Relaxed structures: YbMg2Bi2

One point defect at a time was put into strained YbMg2Bi2: Mg vacancy; Bi vacancy; O interstitial. The perfect cell has 30 atoms. Its lattice was held, and the atoms relaxed.

YbMg2Bi2 (P-3m1), under -1.2% of biaxial strain in the (0001) plane, relaxed in PBE (VASP):
{"group": "P-3m1", "cell": {"a": 4.708, "c": 7.714}, "sites": [["Bi", "2d", "1/3", "2/3", 0.2362], ["Mg", "2d", "1/3", "2/3", 0.6262], ["Yb", "1a", 0, 0, 0]]}

A neutral Mg vacancy in YbMg2Bi2 (P-3m1), under -1.2% of biaxial strain in the (0001) plane, 30-atom cell, spin-polarized, relaxed in PBE (VASP):
{"group": "P31m", "cell": {"a": 8.155, "c": 15.428}, "sites": [["Bi", "1a", 0, 0, 0.3935], ["Bi", "1a", 0, 0, 0.8844], ["Bi", "2b", "1/3", "2/3", 0.378], ["Bi", "2b", "1/3", "2/3", 0.8828], ["Bi", "3c", 0, 0.6671, 0.6182], ["Bi", "3c", 0, 0.687, 0.1199], ["Mg", "1a", 0, 0, 0.6882], ["Mg", "2b", "1/3", "2/3", 0.1804], ["Mg", "2b", "1/3", "2/3", 0.6878], ["Mg", "3c", 0, 0.6677, 0.8139], ["Mg", "3c", 0, 0.6832, 0.3095], ["Yb", "3c", 0, 0.3367, 0.4981], ["Yb", "3c", 0, 0.3399, 0.0033]]}

A neutral Bi vacancy in YbMg2Bi2 (P-3m1), under -1.2% of biaxial strain in the (0001) plane, 30-atom cell, relaxed in PBE (VASP):
{"group": "P31m", "cell": {"a": 8.155, "c": 15.428}, "sites": [["Bi", "1a", 0, 0, 0.8817], ["Bi", "2b", "1/3", "2/3", 0.3771], ["Bi", "2b", "1/3", "2/3", 0.8798], ["Bi", "3c", 0, 0.6671, 0.1196], ["Bi", "3c", 0, 0.6718, 0.615], ["Mg", "1a", 0, 0, 0.182], ["Mg", "1a", 0, 0, 0.6883], ["Mg", "2b", "1/3", "2/3", 0.1885], ["Mg", "2b", "1/3", "2/3", 0.6846], ["Mg", "3c", 0, 0.6676, 0.8127], ["Mg", "3c", 0, 0.7164, 0.3211], ["Yb", "3c", 0, 0.3331, 0.0013], ["Yb", "3c", 0, 0.3478, 0.499]]}

A neutral O interstitial in YbMg2Bi2 (P-3m1), under -1.2% of biaxial strain in the (0001) plane, 30-atom cell, relaxed in PBE (VASP):
31
Lattice="-7.0626 -4.0776 0 7.0626 -4.0776 0 0 0 15.4278" pbc="T T T"
Yb 0.001 0 0.052
Bi 0 -5.394 1.737
Bi -2.392 -1.381 1.737
Bi 2.391 -1.381 1.737
Mg -4.739 -2.736 2.791
Mg 0 -2.683 2.791
Mg 4.738 -2.736 2.79
Mg 4.676 -5.455 4.73
Mg -0.001 -5.399 4.73
Mg 2.385 -1.377 4.73
Bi 2.314 -6.818 5.793
Bi -0.001 -2.673 5.793
Bi 4.746 -2.74 5.792
Yb -2.356 -4.077 7.492
Yb 2.353 -4.076 7.492
Yb 7.06 -4.076 7.738
Bi 4.114 -5.778 9.565
Bi -0.002 -4.752 9.565
Bi 2.951 -1.704 9.566
O 0.002 -0.001 9.925
Mg -5.392 -3.115 10.53
Mg 5.396 -3.116 10.533
Mg 0.001 -1.928 10.53
Mg 0.001 -5.19 12.497
Mg -2.568 -1.483 12.497
Mg 2.57 -1.484 12.497
Bi -4.862 -2.807 13.545
Bi 4.863 -2.808 13.546
Bi 0.001 -2.541 13.545
Yb -2.354 -4.077 15.291
Yb 2.354 -4.078 15.291
